Relaxed structures: BaSi2

The amount of Be in BaSi2 was varied, by putting it in place of one Si atom in cells of 24 and 12 atoms. In each cell the atoms and the lattice relaxed.

BaSi2 (P4332), relaxed in MS0 (VASP):
{"group": "P4_332", "cell": {"a": 6.727}, "sites": [["Ba", "4a", 0.125, 0.125, 0.125], ["Si", "8c", 0.0823, 0.5823, 0.9177]]}

BaSi2 (P4332), relaxed in HSE12 (our DFT code):
{"group": "P4_332", "cell": {"a": 6.708}, "sites": [["Ba", "4a", 0.125, 0.125, 0.125], ["Si", "8c", 0.0817, 0.5817, 0.9183]]}

Be substituting for Si in BaSi2 (P4332), 6.25% Be, spin-polarized, relaxed in r2SCAN (our DFT code):
{"group": "R3", "cell": {"a": 9.518, "c": 23.191}, "sites": [["Ba", "3a", 0, 0, 0.439], ["Ba", "3a", 0, 0, 0.9363], ["Ba", "9b", 0.0023, 0.2515, 0.6883], ["Ba", "9b", 0.0836, 0.4163, 0.8535], ["Be", "3a", 0, 0, 0.7974], ["Si", "3a", 0, 0, 0.0825], ["Si", "3a", 0, 0, 0.2909], ["Si", "3a", 0, 0, 0.5843], ["Si", "9b", 0.0536, 0.6097, 0.7365], ["Si", "9b", 0.055, 0.6107, 0.2348], ["Si", "9b", 0.111, 0.7225, 0.972], ["Si", "9b", 0.1163, 0.7187, 0.4715]]}

Be substituting for Si in BaSi2 (P4332), 6.25% Be, spin-polarized, relaxed in PBEsol (our DFT code):
{"group": "R3", "cell": {"a": 9.401, "c": 22.933}, "sites": [["Ba", "3a", 0, 0, 0.4393], ["Ba", "3a", 0, 0, 0.9371], ["Ba", "9b", 0.0032, 0.2524, 0.688], ["Ba", "9b", 0.0839, 0.4162, 0.8535], ["Be", "3a", 0, 0, 0.7982], ["Si", "3a", 0, 0, 0.0834], ["Si", "3a", 0, 0, 0.2904], ["Si", "3a", 0, 0, 0.5846], ["Si", "9b", 0.0526, 0.6083, 0.7369], ["Si", "9b", 0.0537, 0.6085, 0.2346], ["Si", "9b", 0.1112, 0.7238, 0.9718], ["Si", "9b", 0.1192, 0.7201, 0.471]]}

Be substituting for Si in BaSi2 (P4332), 6.25% Be, spin-polarized, relaxed in r2SCAN+D3(BJ) (our DFT code):
{"group": "R3", "cell": {"a": 9.461, "c": 23.055}, "sites": [["Ba", "3a", 0, 0, 0.4389], ["Ba", "3a", 0, 0, 0.9361], ["Ba", "9b", 0.0024, 0.2513, 0.6883], ["Ba", "9b", 0.0835, 0.4163, 0.8535], ["Be", "3a", 0, 0, 0.7974], ["Si", "3a", 0, 0, 0.0825], ["Si", "3a", 0, 0, 0.2908], ["Si", "3a", 0, 0, 0.5843], ["Si", "9b", 0.0535, 0.6096, 0.7365], ["Si", "9b", 0.0548, 0.6104, 0.2348], ["Si", "9b", 0.111, 0.7226, 0.972], ["Si", "9b", 0.1166, 0.7188, 0.4715]]}

Be substituting for Si in BaSi2 (P4332), 6.25% Be, spin-polarized, relaxed in MS0 (VASP):
{"group": "R3", "cell": {"a": 9.501, "c": 23.136}, "sites": [["Ba", "3a", 0, 0, 0.4393], ["Ba", "3a", 0, 0, 0.9364], ["Ba", "9b", 0.0025, 0.2526, 0.6881], ["Ba", "9b", 0.0838, 0.4157, 0.8532], ["Be", "3a", 0, 0, 0.7985], ["Si", "3a", 0, 0, 0.0826], ["Si", "3a", 0, 0, 0.2908], ["Si", "3a", 0, 0, 0.5847], ["Si", "9b", 0.0537, 0.6094, 0.7364], ["Si", "9b", 0.0554, 0.6107, 0.235], ["Si", "9b", 0.1111, 0.7225, 0.9719], ["Si", "9b", 0.1157, 0.7191, 0.4714]]}

Be substituting for Si in BaSi2 (P4332), 12.5% Be, spin-polarized, relaxed in r2SCAN (our DFT code):
{"group": "R3", "cell": {"a": 9.508, "c": 11.532}, "sites": [["Ba", "3a", 0, 0, 0.1179], ["Ba", "9b", 0.0006, 0.7465, 0.6276], ["Be", "3a", 0, 0, 0.3972], ["Si", "3a", 0, 0, 0.8327], ["Si", "9b", 0.0534, 0.4433, 0.5314], ["Si", "9b", 0.1154, 0.3978, 0.0583]]}

Be substituting for Si in BaSi2 (P4332), 12.5% Be, spin-polarized, relaxed in PBEsol (our DFT code):
{"group": "R3", "cell": {"a": 9.38, "c": 11.407}, "sites": [["Ba", "3a", 0, 0, 0.1169], ["Ba", "9b", 0.0012, 0.7476, 0.6273], ["Be", "3a", 0, 0, 0.3979], ["Si", "3a", 0, 0, 0.832], ["Si", "9b", 0.0521, 0.4438, 0.5313], ["Si", "9b", 0.1171, 0.3983, 0.0592]]}

Be substituting for Si in BaSi2 (P4332), 12.5% Be, spin-polarized, relaxed in r2SCAN+D3(BJ) (our DFT code):
{"group": "R3", "cell": {"a": 9.45, "c": 11.465}, "sites": [["Ba", "3a", 0, 0, 0.1183], ["Ba", "9b", 0.001, 0.7471, 0.6274], ["Be", "3a", 0, 0, 0.3975], ["Si", "3a", 0, 0, 0.8327], ["Si", "9b", 0.0533, 0.4434, 0.5314], ["Si", "9b", 0.1157, 0.398, 0.0584]]}

Be substituting for Si in BaSi2 (P4332), 12.5% Be, spin-polarized, relaxed in MS0 (VASP):
{"group": "R3", "cell": {"a": 9.496, "c": 11.516}, "sites": [["Ba", "3a", 0, 0, 0.115], ["Ba", "9b", 0.0778, 0.6675, 0.2963], ["Be", "3a", 0, 0, 0.3933], ["Si", "3a", 0, 0, 0.8314], ["Si", "9b", 0.0534, 0.4441, 0.5313], ["Si", "9b", 0.1152, 0.3962, 0.0592]]}
